Orthorhombic Pr2Co3CuB4 from first principles

Pr2Co3CuB4 was derived from PrCo2B2 (I4/mmm) by replacing 25% of the Co by Cu in an ordered pattern.

The geometry is from PBEsol (VASP, 520 eV cutoff) under symmetry constraints. Single-point runs followed with SCAN+rVV10 (VASP).

Computing times, on virtual CPUs of a shared AMD EPYC server
Method | k-points | One run
PBEsol (VASP) | 6×6×6 | 1.9 min on 16 CPUs
SCAN+rVV10 (VASP) | 6×6×6 | 44 min on 8 CPUs
One run is the wall time to compute the 10-atom cell from scratch, at fixed geometry with those k-points, plus any analysis of its bands, orbitals and charges, which differs between methods.

PBEsol: Without U the 4f levels lie too near the Fermi level. SCAN+rVV10: Without U the 4f levels lie too near the Fermi level. SCAN+rVV10 is the meta-GGA SCAN with nonlocal correlation for dispersion forces. The density of states is a broadened average over interpolated bands, and can be 20% or more from the value at the Fermi level itself. The spins were started parallel, and another order may lie lower.

data_Pr2Co3CuB4
_symmetry_space_group_name_H-M 'C222'
_symmetry_Int_Tables_number 21
_cell_length_a 4.959
_cell_length_b 9.855
_cell_length_c 4.962
_cell_angle_alpha 90
_cell_angle_beta 90
_cell_angle_gamma 90
loop_
_atom_site_label
_atom_site_fract_x
_atom_site_fract_y
_atom_site_fract_z
B1 0.2599 0.0992 0.2393
Cu1 0 0 0.5
Co1 0 0.5 0
Co2 0 0.5 0.5
Co3 0 0 0
Pr1 0.25 0.25 0.7482

Formation energy (eV/atom): PBEsol gives −0.387
Spin moment per atom (μB): PBEsol gives 0.43, SCAN+rVV10 gives 0.46
Volume per atom (Å³): PBEsol gives 12.12
Density of states within 0.4 eV of E_F (states/eV per atom): PBEsol gives 1.50, SCAN+rVV10 gives 0.61

It has no band gap in PBEsol, and the states at the Fermi level are mainly Pr f. PBEsol in our DFT code has no result, as it didn't converge within the allowed steps. LDA+U+SOC in the program VASP has no result, as it failed a test of convergence.